Tetragonal MnFe6PtNi8 from first principles

The starting structure is that of NiFe (P4/mmm), with 1/8 of the Fe replaced by Mn and 1/8 of the Fe replaced by Pt in one ordered arrangement.

How was it computed?
We optimised the atoms and lattice with plane-wave PBEsol, keeping the symmetry. For comparison we relaxed it with the machine-learned potential SevenNet-0 and r2SCAN.

Computing times, on virtual CPUs of a shared AMD EPYC server
Method | k-points | One run
PBEsol | 8×8×8 | 1.7 min on 6 CPUs
r2SCAN | 8×8×8 | 79 s on 8 CPUs
SevenNet-0 | n/a | under 1 s on 1 CPU
One run is the wall time to compute the 16-atom cell from scratch, at fixed geometry with those k-points, plus any analysis of its bands, orbitals and charges, which differs between methods.

The formation energy's elemental references include antiferromagnetic fcc Mn. The density of states is a broadened average over interpolated bands, and can be 20% or more from the value at the Fermi level itself. The spins were started parallel, and another order may lie lower. The k-mesh alone can make changes of about 3% in the density of states, so its trend here is hardly resolved.

What does the calculation predict?
Property | Method and value
Formation energy (eV/atom) | PBEsol gives −0.049, SevenNet-0 gives −0.032, r2SCAN gives −0.132
Bulk modulus (GPa) | SevenNet-0 gives 155
Density of states within 0.4 eV of E_F (states/eV per atom) | PBEsol gives 0.99, r2SCAN gives 0.64

What is known of its stability?
At 0 K, SevenNet-0 finds no imaginary vibration in a supercell of 64 atoms.

Where are the atoms?
The crystal is tetragonal (I4mm). Its primitive cell in POSCAR format:
MnFe6PtNi8
1.0
0 -3.5393 0
-3.5393 0 0
1.7697 -1.7697 -14.2131
Mn Fe Ni Pt
1 6 8 1
Direct
0.6226 0.3774 0.7548
0.9998 0.0002 0.0004
0.4999 0.5001 0.0003
0.8774 0.1226 0.2452
0.1226 0.8774 0.7548
0.2502 0.7498 0.4997
0.3773 0.6227 0.2453
0.5609 0.9391 0.8782
0.0609 0.4391 0.8782
0.1847 0.3153 0.6307
0.316 0.184 0.368
0.4385 0.0615 0.123
0.6847 0.8153 0.6307
0.816 0.684 0.368
0.9385 0.5615 0.123
0.7502 0.2498 0.4996